Relaxed structures: BaPb3S4

In BaPb3S4, a fraction x of the S atoms was replaced by Se. Every composition used one cell of 16 atoms with 8 of these sites, and the atoms and the lattice relaxed.

BaPb3S4 (P4/mmm), relaxed in HSE06 (VASP):
{"group": "P4/mmm", "cell": {"a": 4.311, "c": 12.141}, "sites": [["Ba", "1a", 0, 0, 0], ["Pb", "1b", 0, 0, 0.5], ["Pb", "2h", 0.5, 0.5, 0.2562], ["S", "1c", 0.5, 0.5, 0], ["S", "1d", 0.5, 0.5, 0.5], ["S", "2g", 0, 0, 0.2582]]}

BaPb3SeS3 (I4/mmm), unstable to distortion according to a learned potential, relaxed in PBEsol (VASP):
{"group": "I4/mmm", "cell": {"a": 6.077, "c": 24.256}, "sites": [["Ba", "2a", 0, 0, 0], ["Ba", "2b", 0, 0, 0.5], ["Pb", "4e", 0, 0, 0.2541], ["Pb", "8g", 0, 0.5, 0.1277], ["S", "4c", 0, 0.5, 0], ["S", "4d", 0, 0.5, 0.25], ["S", "4e", 0, 0, 0.3726], ["Se", "4e", 0, 0, 0.1306]]}

BaPb3SeS3 (I4/mmm), unstable to distortion according to a learned potential, relaxed in r2SCAN (VASP):
{"group": "I4/mmm", "cell": {"a": 6.154, "c": 24.587}, "sites": [["Ba", "2a", 0, 0, 0], ["Ba", "2b", 0, 0, 0.5], ["Pb", "4e", 0, 0, 0.254], ["Pb", "8g", 0, 0.5, 0.1283], ["S", "4c", 0, 0.5, 0], ["S", "4d", 0, 0.5, 0.25], ["S", "4e", 0, 0, 0.372], ["Se", "4e", 0, 0, 0.1307]]}

Ba2Pb6Se5S3 (I4/mmm), unstable to distortion according to a learned potential, relaxed in PBEsol (VASP):
{"group": "I4/mmm", "cell": {"a": 6.157, "c": 24.608}, "sites": [["Ba", "4c", 0, 0.5, 0], ["Pb", "4d", 0, 0.5, 0.25], ["Pb", "4e", 0, 0, 0.131], ["Pb", "4e", 0, 0, 0.3731], ["S", "2b", 0, 0, 0.5], ["S", "4e", 0, 0, 0.251], ["Se", "2a", 0, 0, 0], ["Se", "8g", 0, 0.5, 0.1293]]}

Ba2Pb6Se5S3 (I4/mmm), unstable to distortion according to a learned potential, relaxed in r2SCAN (VASP):
{"group": "I4/mmm", "cell": {"a": 6.236, "c": 24.941}, "sites": [["Ba", "4c", 0, 0.5, 0], ["Pb", "4d", 0, 0.5, 0.25], ["Pb", "4e", 0, 0, 0.1317], ["Pb", "4e", 0, 0, 0.3724], ["S", "2b", 0, 0, 0.5], ["S", "4e", 0, 0, 0.2508], ["Se", "2a", 0, 0, 0], ["Se", "8g", 0, 0.5, 0.1296]]}

BaPb3Se3S (I4/mmm), unstable to distortion according to a learned potential, relaxed in PBEsol (VASP):
{"group": "I4/mmm", "cell": {"a": 6.198, "c": 24.567}, "sites": [["Ba", "2a", 0, 0, 0], ["Ba", "2b", 0, 0, 0.5], ["Pb", "4e", 0, 0, 0.2547], ["Pb", "8g", 0, 0.5, 0.127], ["S", "4e", 0, 0, 0.3728], ["Se", "4c", 0, 0.5, 0], ["Se", "4d", 0, 0.5, 0.25], ["Se", "4e", 0, 0, 0.1304]]}

BaPb3Se3S (I4/mmm), unstable to distortion according to a learned potential, relaxed in r2SCAN (VASP):
{"group": "I4/mmm", "cell": {"a": 6.278, "c": 24.89}, "sites": [["Ba", "2a", 0, 0, 0], ["Ba", "2b", 0, 0, 0.5], ["Pb", "4e", 0, 0, 0.2546], ["Pb", "8g", 0, 0.5, 0.1276], ["S", "4e", 0, 0, 0.3722], ["Se", "4c", 0, 0.5, 0], ["Se", "4d", 0, 0.5, 0.25], ["Se", "4e", 0, 0, 0.1305]]}

BaPb3Se4 (P4/mmm), relaxed in HSE06 (VASP):
{"group": "P4/mmm", "cell": {"a": 4.457, "c": 12.563}, "sites": [["Ba", "1a", 0, 0, 0], ["Pb", "1b", 0, 0, 0.5], ["Pb", "2h", 0.5, 0.5, 0.2558], ["Se", "1c", 0.5, 0.5, 0], ["Se", "1d", 0.5, 0.5, 0.5], ["Se", "2g", 0, 0, 0.2584]]}

BaPb3Se4 (P4/mmm), relaxed in PBEsol (VASP):
{"group": "P4/mmm", "cell": {"a": 4.409, "c": 12.419}, "sites": [["Ba", "1a", 0, 0, 0], ["Pb", "1b", 0, 0, 0.5], ["Pb", "2h", 0.5, 0.5, 0.2546], ["Se", "1c", 0.5, 0.5, 0], ["Se", "1d", 0.5, 0.5, 0.5], ["Se", "2g", 0, 0, 0.2579]]}

BaPb3Se4 (P4/mmm), relaxed in r2SCAN (VASP):
{"group": "P4/mmm", "cell": {"a": 4.466, "c": 12.583}, "sites": [["Ba", "1a", 0, 0, 0], ["Pb", "1b", 0, 0, 0.5], ["Pb", "2h", 0.5, 0.5, 0.2557], ["Se", "1c", 0.5, 0.5, 0], ["Se", "1d", 0.5, 0.5, 0.5], ["Se", "2g", 0, 0, 0.2584]]}
